Relaxed structures: Pu3Si2

In Pu3Si2, one Si atom in 12 was replaced by Al or Ga. All runs used one cell of 30 atoms, in which the atoms and the lattice relaxed.

Pu3Si2 (P4/mbm), spin-polarized, relaxed in PBEsol:
{"group": "P4/mbm", "cell": {"a": 7.328, "c": 4.014}, "sites": [["Pu", "2a", 0, 0, 0], ["Pu", "4h", 0.1789, 0.6789, 0.5], ["Si", "4g", 0.1145, 0.3855, 0]]}

Pu3Si2 (P4/mbm), spin-polarized, relaxed in HSE06:
{"group": "P4/mbm", "cell": {"a": 7.694, "c": 4.141}, "sites": [["Pu", "2a", 0, 0, 0], ["Pu", "4h", 0.1765, 0.6765, 0.5], ["Si", "4g", 0.1133, 0.3867, 0]]}

Al substituting for Si in Pu3Si2 (P4/mbm), 1 in 12, spin-polarized, relaxed in PBEsol:
{"group": "Amm2", "cell": {"a": 11.98, "b": 10.414, "c": 10.406}, "sites": [["Al", "2a", 0, 0, 0.8829], ["Pu", "2b", 0.5, 0, 0.3115], ["Pu", "2b", 0.5, 0, 0.6901], ["Pu", "4c", 0.1689, 0, 0.3275], ["Pu", "4c", 0.1708, 0, 0.6669], ["Pu", "4d", 0, 0.2449, 0.2454], ["Pu", "4e", 0.5, 0.1709, 0.9964], ["Pu", "8f", 0.1689, 0.1862, 0.0054], ["Pu", "8f", 0.3143, 0.2489, 0.7508], ["Si", "2a", 0, 0, 0.1181], ["Si", "4c", 0.3251, 0, 0.8867], ["Si", "4c", 0.3303, 0, 0.1154], ["Si", "4d", 0, 0.115, 0.4987], ["Si", "8f", 0.3444, 0.1147, 0.4996]]}

Ga substituting for Si in Pu3Si2 (P4/mbm), 1 in 12, spin-polarized, relaxed in PBEsol:
{"group": "Amm2", "cell": {"a": 12.033, "b": 10.401, "c": 10.392}, "sites": [["Ga", "2a", 0, 0, 0.8831], ["Pu", "2b", 0.5, 0, 0.3136], ["Pu", "2b", 0.5, 0, 0.6875], ["Pu", "4c", 0.1684, 0, 0.3263], ["Pu", "4c", 0.1692, 0, 0.6699], ["Pu", "4d", 0, 0.2473, 0.2461], ["Pu", "4e", 0.5, 0.1722, 0.9983], ["Pu", "8f", 0.168, 0.1846, 0.004], ["Pu", "8f", 0.3266, 0.249, 0.7505], ["Si", "2a", 0, 0, 0.118], ["Si", "4c", 0.327, 0, 0.8866], ["Si", "4c", 0.3301, 0, 0.1151], ["Si", "4d", 0, 0.1148, 0.4982], ["Si", "8f", 0.3412, 0.1145, 0.4997]]}
